Computed properties of RbS4I (F-43m)

RbS4I was modelled from RbO4I (F-43m; itself made from CsO4Cl by substitution) by replacing O by S.

We optimised the atoms and lattice with plane-wave PBE in VASP, keeping the symmetry. For comparison we relaxed it with the machine-learned potential MACE-MPA-0.

Computing times, on virtual CPUs of a shared server
Method | k-points | One run
PBE (VASP) | 8×8×8 | 2.5 min on 1 CPU
r2SCAN (VASP) | 8×8×8 | 3.8 min on 2 CPUs
MACE-MPA-0 | n/a | under 1 s on 1 CPU
One run is the wall time to compute the 6-atom cell from scratch, at fixed geometry with those k-points, plus any analysis of its bands, orbitals and charges, which differs between methods.

A machine-learned potential finds that this structure, once disturbed, distorts and gains at least 601 meV per atom. Relaxed with PBE (Quantum ESPRESSO) in place of PBE (VASP), this cell has a mean distance from the O site to its first shell of neighbours of 2.52 Å in place of 2.46 Å, so its geometry is uncertain. The formation energy's elemental references include the I2 molecule and the S8 molecule.

The crystal is cubic, F-43m (No. 216), with a = 9.734 Å. Its sites are S 16e (0.104, 0.104, 0.104); Rb 4d (1/4, 1/4, 3/4); I 4c (1/4, 1/4, 1/4).

Property | Method and value
Formation energy (eV/atom) | PBE gives 0.353, MACE-MPA-0 gives 0.286
Volume per atom (Å³) | PBE gives 38.43, MACE-MPA-0 gives 47.81
Highest TO phonon at Γ (cm⁻¹) | MACE-MPA-0 gives 289

It has no band gap in PBE.

At 0 K, local-orbital RPBE in the program SIESTA finds it unstable, with imaginary vibration at the zone centre (down to 272i cm⁻¹). In PBE it is unstable against its elements.